Orthorhombic Ni2InBi from first principles

This crystal was modelled from Ni2InSb (Pmn21; itself made from TiSi by substitution) by replacing Sb by Bi.

Method
The geometry is from PBE (VASP, 450 eV cutoff) under symmetry constraints. Values from the machine-learned potential MACE-MPA-0 follow a separate relaxation.

Computing times, on virtual CPUs of a shared server
Method | k-points | One run
PBE (VASP) | 11×11×11 | 2.2 min on 1 CPU
SCAN (VASP) | 11×11×11 | 6.7 min on 4 CPUs
MACE-MPA-0 | n/a | under 1 s on 1 CPU
One run is the wall time to compute the 4-atom cell from scratch, at fixed geometry with those k-points, plus any analysis of its bands, orbitals and charges, which differs between methods.

A machine-learned potential finds that this structure, once disturbed, distorts and gains at least 152 meV per atom. The density of states is a broadened average over interpolated bands, and can be 20% or more from the value at the Fermi level itself. The properties listed below are for a state with no moment on Ni. The Fermi velocity is from interpolated bands, which at times puts it 10 to 20% too low.

Structure
The crystal is orthorhombic (Immm). Its primitive cell in extended XYZ format, in Å:
4
Lattice="2.2712 -3.2792 -2.3822 -2.2712 -3.2792 2.3822 -2.2712 3.2792 -2.3822" pbc="T T T"
Ni -2.271 -3.228 -1.191
Ni -2.271 -0.051 -1.191
In 0 -1.64 -1.191
Bi -2.271 -1.64 1.191

Properties
Property | Method and value
Formation energy (eV/atom) | PBE gives 0.165, MACE-MPA-0 gives 0.141
Volume per atom (Å³) | PBE gives 17.74, MACE-MPA-0 gives 18.01
Density of states at E_F (states/eV per atom) | PBE gives 0.65
Mean Fermi velocity (10⁵ m/s) | PBE gives 5.3

It has no band gap in PBE, and the states at the Fermi level are mainly Ni d.

Stability
At 0 K, MACE-MPA-0 finds it unstable, with imaginary vibration at the zone centre (down to 57i cm⁻¹). Local-orbital PBEsol in the program SIESTA relaxes the crystal into a higher symmetry, or very nearly so. In PBE it is unstable against its elements.